Relaxed structures: RuIr3

In RuIr3, one Ru atom in 6 was replaced by Cr, Mn or Co. All runs used one cell of 24 atoms, in which the atoms and the lattice relaxed.

RuIr3 (P63/mmc), relaxed in r2SCAN:
{"group": "P6_3/mmc", "cell": {"a": 5.452, "c": 4.366}, "sites": [["Ir", "6h", 0.1671, 0.3343, 0.25], ["Ru", "2d", "1/3", "2/3", 0.75]]}

RuIr3 (P63/mmc), relaxed in r2SCAN+rVV10:
{"group": "P6_3/mmc", "cell": {"a": 5.436, "c": 4.355}, "sites": [["Ir", "6h", 0.1671, 0.3343, 0.75], ["Ru", "2c", "1/3", "2/3", 0.25]]}

Cr substituting for Ru in RuIr3 (P63/mmc), 1 in 6, relaxed in r2SCAN:
{"group": "R32", "cell": {"a": 9.43, "c": 13.049}, "sites": [["Cr", "3b", 0, 0, 0.5], ["Ir", "9d", 0, 0.8331, 0], ["Ir", "9e", 0, 0.4995, 0.5], ["Ir", "18f", 0.0004, 0.8352, 0.335], ["Ir", "18f", 0.0029, 0.5009, 0.1666], ["Ru", "6c", 0, 0, 0.1665], ["Ru", "9d", 0, 0.3334, 0]]}

Cr substituting for Ru in RuIr3 (P63/mmc), 1 in 6, relaxed in PBEsol:
{"group": "R32", "cell": {"a": 9.391, "c": 13.009}, "sites": [["Cr", "3a", 0, 0, 0], ["Ir", "9d", 0, 0.4995, 0], ["Ir", "9e", 0, 0.8333, 0.5], ["Ir", "18f", 0.0004, 0.8352, 0.8349], ["Ir", "18f", 0.0027, 0.5008, 0.6666], ["Ru", "6c", 0, 0, 0.3334], ["Ru", "9e", 0, 0.3335, 0.5]]}

Cr substituting for Ru in RuIr3 (P63/mmc), 1 in 6, relaxed in r2SCAN+rVV10:
{"group": "R32", "cell": {"a": 9.402, "c": 13.017}, "sites": [["Cr", "3a", 0, 0, 0], ["Ir", "9d", 0, 0.4995, 0], ["Ir", "9e", 0, 0.8331, 0.5], ["Ir", "18f", 0.0004, 0.8351, 0.835], ["Ir", "18f", 0.0028, 0.5008, 0.6666], ["Ru", "6c", 0, 0, 0.3335], ["Ru", "9e", 0, 0.3334, 0.5]]}

Mn substituting for Ru in RuIr3 (P63/mmc), 1 in 6, spin-polarized, relaxed in r2SCAN:
{"group": "R32", "cell": {"a": 9.442, "c": 13.093}, "sites": [["Ir", "9d", 0, 0.4992, 0], ["Ir", "9e", 0, 0.8334, 0.5], ["Ir", "18f", 0, 0.499, 0.333], ["Ir", "18f", 0.0005, 0.8337, 0.833], ["Mn", "3a", 0, 0, 0], ["Ru", "6c", 0, 0, 0.3326], ["Ru", "9e", 0, 0.3341, 0.5]]}

Mn substituting for Ru in RuIr3 (P63/mmc), 1 in 6, spin-polarized, relaxed in PBEsol:
{"group": "R32", "cell": {"a": 9.391, "c": 13.029}, "sites": [["Ir", "9d", 0, 0.8333, 0], ["Ir", "9e", 0, 0.4994, 0.5], ["Ir", "18f", 0.0003, 0.8346, 0.3339], ["Ir", "18f", 0.0014, 0.5, 0.1667], ["Mn", "3b", 0, 0, 0.5], ["Ru", "6c", 0, 0, 0.167], ["Ru", "9d", 0, 0.3336, 0]]}

Mn substituting for Ru in RuIr3 (P63/mmc), 1 in 6, spin-polarized, relaxed in r2SCAN+rVV10:
{"group": "R32", "cell": {"a": 9.414, "c": 13.058}, "sites": [["Ir", "9d", 0, 0.8334, 0], ["Ir", "9e", 0, 0.4992, 0.5], ["Ir", "18f", 0.0001, 0.4991, 0.167], ["Ir", "18f", 0.0005, 0.8338, 0.333], ["Mn", "3b", 0, 0, 0.5], ["Ru", "6c", 0, 0, 0.1674], ["Ru", "9d", 0, 0.334, 0]]}

Co substituting for Ru in RuIr3 (P63/mmc), 1 in 6, spin-polarized, relaxed in r2SCAN:
{"group": "R32", "cell": {"a": 9.429, "c": 13.062}, "sites": [["Co", "3b", 0, 0, 0.5], ["Ir", "9d", 0, 0.8331, 0], ["Ir", "9e", 0, 0.4993, 0.5], ["Ir", "18f", 0.0003, 0.8347, 0.3338], ["Ir", "18f", 0.0011, 0.4998, 0.1667], ["Ru", "6c", 0, 0, 0.1673], ["Ru", "9d", 0, 0.3334, 0]]}

Co substituting for Ru in RuIr3 (P63/mmc), 1 in 6, spin-polarized, relaxed in PBEsol:
{"group": "R32", "cell": {"a": 9.383, "c": 13.025}, "sites": [["Co", "3a", 0, 0, 0], ["Ir", "9d", 0, 0.4994, 0], ["Ir", "9e", 0, 0.8332, 0.5], ["Ir", "18f", 0.0002, 0.835, 0.8338], ["Ir", "18f", 0.0012, 0.4999, 0.6666], ["Ru", "6c", 0, 0, 0.3326], ["Ru", "9e", 0, 0.3333, 0.5]]}

Co substituting for Ru in RuIr3 (P63/mmc), 1 in 6, spin-polarized, relaxed in r2SCAN+rVV10:
{"group": "R32", "cell": {"a": 9.401, "c": 13.03}, "sites": [["Co", "3a", 0, 0, 0], ["Ir", "9d", 0, 0.4993, 0], ["Ir", "9e", 0, 0.8331, 0.5], ["Ir", "18f", 0.0003, 0.8348, 0.8338], ["Ir", "18f", 0.0011, 0.4998, 0.6667], ["Ru", "6c", 0, 0, 0.3327], ["Ru", "9e", 0, 0.3334, 0.5]]}
